Tetragonal Zr2As2S from first principles

Zr2As2S was derived from Hf2N2O (C2/m) by replacing O by S, then replacing Hf by Zr, then replacing N by As.

Method
We optimised the atoms and lattice with plane-wave r2SCAN in our DFT code, keeping the symmetry. For comparison we relaxed it with PBEsol (our DFT code) and the machine-learned potential PET-MAD-S 1.6.

Computing times, on virtual CPUs of a shared AMD EPYC server
Method | k-points | One run
r2SCAN (our DFT code) | 9×9×9 | 41 s on 1 CPU
r2SCAN (VASP) | 9×9×9 | not given
PBEsol (our DFT code) | 9×9×9 | 29 s on 1 CPU
mTASK (VASP) | 9×9×9 | not given
rSCAN (VASP) | 9×9×9 | not given
HSE06 (our DFT code) | 5×5×5 | 33 s on 2 CPUs
HSE12 (our DFT code) | 5×5×5 | 54 s on 2 CPUs
PET-MAD-S 1.6 | n/a | under 1 s on 1 CPU
One run is the wall time to compute the 5-atom cell from scratch, at fixed geometry with those k-points, plus any analysis of its bands, orbitals and charges, which differs between methods.

The cell's proportions changed by 39% as it relaxed. A machine-learned potential finds that this structure, once disturbed, distorts and gains at least 58 meV per atom. The formation energy's elemental references include the S8 molecule. The density of states is a broadened average over interpolated bands, and can be 20% or more from the value at the Fermi level itself.

Structure
The crystal is tetragonal (I4/mmm). Its primitive cell in JSON:
{"lattice_angstrom": [[3.632, 3.6331, -0.0881], [-3.632, 3.6331, 0.0881], [-3.4824, 0.0, 6.2574]], "species": ["As", "As", "S", "Zr", "Zr"], "fractional": [[0.25, 0.25, 0.5], [0.75, 0.75, 0.5], [0.0, 0.0, 0.0], [0.1927, 0.8073, 0.3855], [0.8073, 0.1927, 0.6145]]}

Properties
Method | Formation energy (eV/atom) | Volume per atom (Å³) | Density of states at E_F (states/eV per atom)
r2SCAN | −1.026 | 32.58 | 0.17
PBEsol | −0.787 | 31.28 | 0.24
PET-MAD-S 1.6 | −1.020 | 33.25 | n/a

It has no band gap in r2SCAN, and the states at the Fermi level are mainly As p and Zr d.

Stability
At 0 K, PBEsol finds it unstable against strain.